Relaxed structures: MoAg

Shear strain was applied to MoAg between [010] and [100]. The strain is the decrease of the right angle between them, in hundredths of a radian. Indices refer to the conventional cell of the ordered crystal (Cmmm). On the tetragonal axes of the simpler crystal in which Mo and Ag aren't told apart, [010] is of the type <110> and [100] is of the type <001>. Only the atoms relaxed in the strained cells.

MoAg (Cmmm), unstable to distortion according to a learned potential, relaxed in AM05 (ABINIT):
{"group": "Cmmm", "cell": {"a": 3.354, "b": 4.057, "c": 4.627}, "sites": [["Ag", "2c", 0, 0.5, 0.5], ["Mo", "2a", 0, 0, 0]]}

MoAg (Cmmm), +0.75% shear strain between [010] and [100], relaxed in PBEsol (VASP):
{"group": "P2/m", "cell": {"a": 2.622, "b": 4.639, "c": 2.641, "beta": 101.05}, "sites": [["Ag", "1h", 0.5, 0.5, 0.5], ["Mo", "1a", 0, 0, 0]]}

MoAg (Cmmm), +0.75% shear strain between [010] and [100], relaxed in AM05 (ABINIT):
{"group": "P2/m", "cell": {"a": 2.622, "b": 4.626, "c": 2.642, "beta": 100.82}, "sites": [["Ag", "1h", 0.5, 0.5, 0.5], ["Mo", "1a", 0, 0, 0]]}

MoAg (Cmmm), +1.5% shear strain between [010] and [100], relaxed in PBEsol (VASP):
{"group": "P2/m", "cell": {"a": 2.612, "b": 4.639, "c": 2.651, "beta": 101.05}, "sites": [["Ag", "1h", 0.5, 0.5, 0.5], ["Mo", "1a", 0, 0, 0]]}

MoAg (Cmmm), +1.5% shear strain between [010] and [100], relaxed in AM05 (ABINIT):
{"group": "P2/m", "cell": {"a": 2.612, "b": 4.626, "c": 2.651, "beta": 100.82}, "sites": [["Ag", "1h", 0.5, 0.5, 0.5], ["Mo", "1a", 0, 0, 0]]}

MoAg (Cmmm), +2.25% shear strain between [010] and [100], relaxed in PBEsol (VASP):
{"group": "P2/m", "cell": {"a": 2.602, "b": 4.639, "c": 2.66, "beta": 101.05}, "sites": [["Ag", "1h", 0.5, 0.5, 0.5], ["Mo", "1a", 0, 0, 0]]}

MoAg (Cmmm), +2.25% shear strain between [010] and [100], relaxed in AM05 (ABINIT):
{"group": "P2/m", "cell": {"a": 2.603, "b": 4.626, "c": 2.661, "beta": 100.82}, "sites": [["Ag", "1h", 0.5, 0.5, 0.5], ["Mo", "1a", 0, 0, 0]]}

MoAg (Cmmm), +2.25% shear strain between [010] and [100], relaxed in r2SCAN (VASP):
{"group": "P2/m", "cell": {"a": 2.617, "b": 4.734, "c": 2.675, "beta": 102.0}, "sites": [["Ag", "1h", 0.5, 0.5, 0.5], ["Mo", "1a", 0, 0, 0]]}
